Relaxed structures: Pb2SnSe2Te

In Pb2SnSe2Te at 1.5 GPa, every Pb atom was replaced by Mg, Zn or Hg. Each began in the structure of Pb2SnSe2Te, and the atoms and the lattice relaxed at 1.5 GPa within its symmetry.

Mg2SnSe2Te (P3m1), at 1.5 GPa, relaxed in PBE (VASP):
{"group": "P3m1", "cell": {"a": 4.079, "c": 10.17}, "sites": [["Mg", "1a", 0, 0, 0.972], ["Mg", "1c", "2/3", "1/3", 0.6715], ["Se", "1a", 0, 0, 0.5334], ["Se", "1b", "1/3", "2/3", 0.8296], ["Sn", "1b", "1/3", "2/3", 0.3458], ["Te", "1c", "2/3", "1/3", 0.1476]]}

Zn2SnSe2Te (P3m1), at 1.5 GPa, relaxed in PBE (VASP):
{"group": "P3m1", "cell": {"a": 4.058, "c": 11.108}, "sites": [["Se", "1a", 0, 0, 0.571], ["Se", "1b", "1/3", "2/3", 0.8714], ["Sn", "1b", "1/3", "2/3", 0.3286], ["Te", "1c", "2/3", "1/3", 0.1694], ["Zn", "1a", 0, 0, 0.9322], ["Zn", "1c", "2/3", "1/3", 0.6273]]}

Hg2SnSe2Te (P3m1), at 1.5 GPa, relaxed in PBE (VASP):
{"group": "P3m1", "cell": {"a": 4.206, "c": 10.223}, "sites": [["Hg", "1a", 0, 0, 0.9796], ["Hg", "1c", "2/3", "1/3", 0.674], ["Se", "1a", 0, 0, 0.5067], ["Se", "1b", "1/3", "2/3", 0.8271], ["Sn", "1b", "1/3", "2/3", 0.3469], ["Te", "1c", "2/3", "1/3", 0.1656]]}
